SrCaCo4Ga4 (P2/c)

SrCaCo4Ga4 was built from SrRh2Ga2 (Fddd) by replacing Rh by Co, then making a 2 + 2 superlattice of Sr and Ca (010) planes.

How was it computed?
r2SCAN: meta-GGA DFT (our DFT code), gave the structure
HSE06: hybrid DFT (our DFT code), relaxed for itself
PBEsol: plane-wave DFT (our DFT code), relaxed for itself
MACE-MPA-0: machine-learned potential, relaxed for itself

Computing times, on virtual CPUs of a shared AMD EPYC server
Method | k-points | One run
r2SCAN (our DFT code) | 4×4×2 | 94 s on 2 CPUs
r2SCAN (GPAW) | 4×4×2 | not given
PBEsol (our DFT code) | 4×4×2 | 84 s on 1 CPU
r2SCAN+rVV10 (our DFT code) | 4×4×2 | 75 s on 2 CPUs
HSE06 (our DFT code) | 4×4×2 | 1.9 min on 8 CPUs
MACE-MPA-0 | n/a | under 1 s on 1 CPU
One run is the wall time to compute the 20-atom cell from scratch, at fixed geometry with those k-points, plus any analysis of its bands, orbitals and charges, which differs between methods.

The properties listed below are for a state with no moment on Co.

Where are the atoms?
Monoclinic, P2/c (No. 13), with a = 5.565 Å, b = 10.041 Å, c = 6.869 Å, β = 113.9°
Ga 2f (1/2, 0.6930, 1/4), 2e (0, 0.1855, 1/4), 2f (1/2, 0.0610, 1/4), 2e (0, 0.5603, 1/4)
Ca 2e (0, 0.1249, 3/4)
Sr 2f (1/2, 0.3749, 1/4)
Co 4g (0.386, 0.1225, 0.525), 4g (0.111, 0.3723, 0.475)

What does the calculation predict?
Property | Method and value
Band gap (eV) | r2SCAN gives 0.07, HSE06 gives 0.40, PBEsol gives 0.00
Formation energy (eV/atom) | r2SCAN gives −0.150, HSE06 gives 0.016, PBEsol gives −0.236, MACE-MPA-0 gives −0.226
Volume per atom (Å³) | r2SCAN gives 17.55, HSE06 gives 17.55, PBEsol gives 17.16, MACE-MPA-0 gives 18.18
Harmonic-mean electron mass (m_e) | HSE06 gives 0.303

The r2SCAN gap is so narrow that the bands may be crossed or inverted.

What is known of its stability?
At 0 K, MACE-MPA-0 finds it unstable against strain.